InB3PBi3 (Pmm2)

This crystal was built from InGa3PSb3 (Pmm2; itself made from GaSb by substitution) by replacing Sb by Bi, then replacing Ga by B.

We optimised the atoms and lattice with plane-wave r2SCAN in VASP, keeping the symmetry. For comparison we relaxed it with PBEsol (VASP) and the machine-learned potential PET-OMAD-S.

Computing times, on virtual CPUs of a shared Intel Xeon server
Method | k-points | One run
r2SCAN (VASP) | 8×4×6 | 4.3 min on 2 CPUs
PBEsol (VASP) | 8×4×6 | 3.9 min on 1 CPU
LAK (VASP) | 8×4×6 | 8 min on 1 CPU
SCAN+rVV10 (VASP) | 8×4×6 | 8.1 min on 2 CPUs
HSE06 (VASP) | 8×4×6 | 14 min on 16 CPUs
PET-OMAD-S | n/a | under 1 s on 1 CPU
One run is the wall time to compute the 8-atom cell from scratch, at fixed geometry with those k-points, plus any analysis of its bands, orbitals and charges, which differs between methods. HSE06 (VASP) takes its exact exchange from every second k-point along each axis.

A machine-learned potential finds that this structure, once disturbed, distorts and gains at least 115 meV per atom. The formation energy's elemental references include orthorhombic P. The density of states is a broadened average over interpolated bands, and can be 20% or more from the value at the Fermi level itself.

Method | Formation energy (eV/atom) | Volume per atom (Å³) | Bulk modulus (GPa) | Density of states at E_F (states/eV per atom)
r2SCAN | 0.539 | 21.26 | n/a | 0.19
PBEsol | 0.551 | 20.74 | n/a | 0.21
PET-OMAD-S | 0.544 | 20.67 | 69 | n/a

It has no band gap in r2SCAN, and the states at the Fermi level are mainly B p and Bi p. It has none in HSE06 either. r2SCAN-L in the program VASP has no result, as it failed a test of convergence.

At 0 K, PET-OMAD-S finds it unstable, with imaginary vibration in a supercell of 32 atoms (down to 27i cm⁻¹). In r2SCAN it is unstable against its elements.

The crystal is orthorhombic (Pmm2). Its primitive cell in POSCAR format:
InB3PBi3
1.0
3.6266 0 0
0 8.6454 0
0 0 5.4238
P B In Bi
1 3 1 3
Direct
0 0 0.74
0 0.8258 0.9671
0 0.1742 0.9671
0.5 0 0.5493
0.5 0.5 0.44
0.5 0.8046 0.2325
0 0.5 0.8715
0.5 0.1954 0.2325